MnCoOS (Cm)

This crystal was built from MnFeOS (R3m; itself made from FeO by substitution) by replacing Fe by Co.

Structure relaxed by PBE in the program VASP.

Computing times, on virtual CPUs of a shared server
Method | k-points | One run
PBE (VASP) | 12×6×7 | 3.5 min on 12 CPUs
One run is the wall time to compute the 8-atom cell from scratch, at fixed geometry with those k-points, plus any analysis of its bands, orbitals and charges, which differs between methods.

The formation energy's elemental references include antiferromagnetic fcc Mn and the S8 molecule. The spins were started antiparallel, and another order may lie lower.

The crystal is monoclinic (Cm). Its 8-atom cell in fractional coordinates:
a, b, c = 3.297, 5.973, 5.601 Å; α, β, γ = 83.87°, 90°, 90°
O 0 0.8977 0.6908
O 0.5 0.3977 0.6908
S 0 0.1576 0.2056
S 0.5 0.6576 0.2056
Mn 0.5 0.0966 0.566
Mn 0 0.5966 0.566
Co 0 0.8481 0.0376
Co 0.5 0.3481 0.0376

Mn has 3 O at 2.00 to 2.11 Å; Co has 1 O at 1.93 and 3 S at 2.16 Å.

Property | PBE
Formation energy (eV/atom) | −0.747
Volume per atom (Å³) | 13.71

It has no band gap in PBE.

The machine-learned potential MACE-MPA-0 relaxes the crystal into a higher symmetry, or very nearly so.